Relaxed structures: Ca2AuN

The amount of Ti in Ca2AuN was varied, by putting it in place of one Ca atom (15-fold site) in cells of 32, 16 and 8 atoms. In each cell the atoms and the lattice relaxed.

Ca2AuN (Cmcm), relaxed in r2SCAN:
{"group": "Cmcm", "cell": {"a": 3.536, "b": 18.103, "c": 4.916}, "sites": [["Au", "4c", 0, 0.0406, 0.25], ["Ca", "4c", 0, 0.2161, 0.25], ["Ca", "4c", 0, 0.3957, 0.25], ["N", "4c", 0, 0.1933, 0.75]]}

Ca2AuN (Cmcm), relaxed in r2SCAN+SOC:
{"group": "Cmcm", "cell": {"a": 3.544, "b": 18.088, "c": 4.897}, "sites": [["Au", "4c", 0, 0.039, 0.25], ["Ca", "4c", 0, 0.2159, 0.25], ["Ca", "4c", 0, 0.3958, 0.25], ["N", "4c", 0, 0.1932, 0.75]]}

Ti substituting for Ca (15-fold site) in Ca2AuN (Cmcm), 6.25% Ti, relaxed in r2SCAN:
32
Lattice="-6.9711 0.0238 4.9242 -6.9711 0.0238 -4.9242 -1.7121 -8.9421 4.9242" pbc="T T T"
Au -6.803 -0.751 -1.268
Au -3.753 -0.792 -1.29
N -8.692 -5.373 -1.236
Ca -6.914 -3.786 -1.18
Au -10.724 -0.768 -1.173
Au -8.534 -8.194 1.231
Ca -12.168 -5.169 1.231
Ca -8.716 -5.065 1.231
Ca -5.204 -5.134 1.231
N -7.009 -3.453 1.231
N -3.399 -3.466 1.231
N -10.704 -3.256 1.231
N -13.607 -3.223 1.231
Ti -12.137 -2.094 1.231
Ca -5.214 -1.857 1.231
Ca -8.695 -1.69 1.231
Ca -1.72 -1.729 1.231
Ca -6.914 -3.786 3.643
Ca -3.479 -3.821 3.642
Ca -3.464 -7.154 3.668
Ca -10.435 -7.13 3.719
Ca -13.935 -7.011 3.689
Ca -6.964 -7.035 3.697
N -5.192 -5.461 3.705
N -12.164 -5.437 3.681
N -8.692 -5.373 3.698
Ca -10.451 -3.797 3.744
Au -6.803 -0.751 3.731
Au -12.444 -8.25 6.155
Au -5.245 -8.257 6.155
Au -8.595 -8.172 6.155
Ca -8.673 -5.055 6.155

Ti substituting for Ca (15-fold site) in Ca2AuN (Cmcm), 6.25% Ti, relaxed in PBEsol:
32
Lattice="-6.9041 0.0072 4.8822 -6.9041 0.0072 -4.8822 -1.7168 -8.8719 4.8822" pbc="T T T"
Au -6.696 -0.759 -1.26
Au -3.686 -0.775 -1.261
N -8.627 -5.355 -1.223
Ca -6.869 -3.764 -1.173
Au -10.59 -0.768 -1.18
Au -8.447 -8.177 1.221
Ca -12.064 -5.14 1.221
Ca -8.649 -5.06 1.221
Ca -5.167 -5.118 1.221
N -3.38 -3.451 1.221
N -6.962 -3.448 1.221
N -13.508 -3.222 1.221
N -10.625 -3.232 1.221
Ti -12.059 -2.068 1.221
Ca -5.173 -1.858 1.221
Ca -8.628 -1.699 1.221
Ca -1.715 -1.719 1.221
Ca -3.443 -7.111 3.642
N -12.061 -5.415 3.648
Ca -6.869 -3.764 3.614
Ca -3.463 -3.786 3.617
Ca -10.347 -7.103 3.681
Ca -13.811 -6.988 3.651
Ca -6.907 -6.995 3.673
N -8.627 -5.355 3.664
N -5.157 -5.422 3.675
Ca -10.367 -3.779 3.707
Au -6.696 -0.759 3.701
Au -12.347 -8.225 6.103
Au -8.535 -8.153 6.103
Au -5.218 -8.196 6.103
Ca -8.607 -5.05 6.103

Ti substituting for Ca (15-fold site) in Ca2AuN (Cmcm), 12.5% Ti, relaxed in r2SCAN:
16
Lattice="-3.4174 -0.1568 5.0149 3.4174 0.1568 5.0149 2.1163 8.9949 0" pbc="T T T"
Au 0.367 0.686 1.254
Ca 0.145 3.842 1.254
N 1.991 5.642 1.254
Au 2.634 8.161 3.6
Ca -1.52 1.768 3.665
N 0.109 3.555 3.654
Ca 1.746 5.26 3.788
Ca 1.898 1.925 3.857
Au -0.167 0.716 6.269
Ca 0.108 3.673 6.269
N 1.534 5.656 6.269
Ti -0.01 6.691 6.269
Ca 3.606 7.409 6.269
Ca 1.746 5.26 8.75
N 0.109 3.555 8.883
Au 2.634 8.161 8.937

Ti substituting for Ca (15-fold site) in Ca2AuN (Cmcm), 12.5% Ti, relaxed in PBEsol:
16
Lattice="-3.3819 -0.1071 4.9367 3.3819 0.1071 4.9367 1.9691 8.8739 0" pbc="T T T"
Au 0.31 0.677 1.234
Ca 0.102 3.794 1.234
N 1.959 5.578 1.234
Ca -1.564 1.751 3.601
N 0.065 3.51 3.611
Au 2.358 8.075 3.589
Ca 1.706 5.177 3.726
Ca 1.818 1.858 3.804
Au -0.234 0.612 6.171
Ca 0.061 3.633 6.171
N 1.503 5.586 6.171
Ti -0.005 6.678 6.171
Ca 3.545 7.299 6.171
Ca 1.706 5.177 8.616
N 0.065 3.51 8.731
Au 2.358 8.075 8.752

Ti substituting for Ca (15-fold site) in Ca2AuN (Cmcm), 12.5% Ti, relaxed in r2SCAN+SOC:
16
Lattice="-3.4159 -0.1508 5.0017 3.4159 0.1508 5.0017 2.1012 8.9644 0" pbc="T T T"
Au 0.383 0.675 1.25
Ca 0.146 3.827 1.25
N 1.991 5.628 1.25
Ca -1.525 1.758 3.65
N 0.106 3.541 3.648
Au 2.597 8.144 3.595
Ca 1.744 5.242 3.779
Ca 1.891 1.909 3.853
Au -0.198 0.686 6.252
Ca 0.101 3.658 6.252
N 1.531 5.643 6.252
Ti -0.009 6.689 6.252
Ca 3.604 7.388 6.252
Ca 1.744 5.242 8.725
N 0.106 3.541 8.856
Au 2.597 8.144 8.909
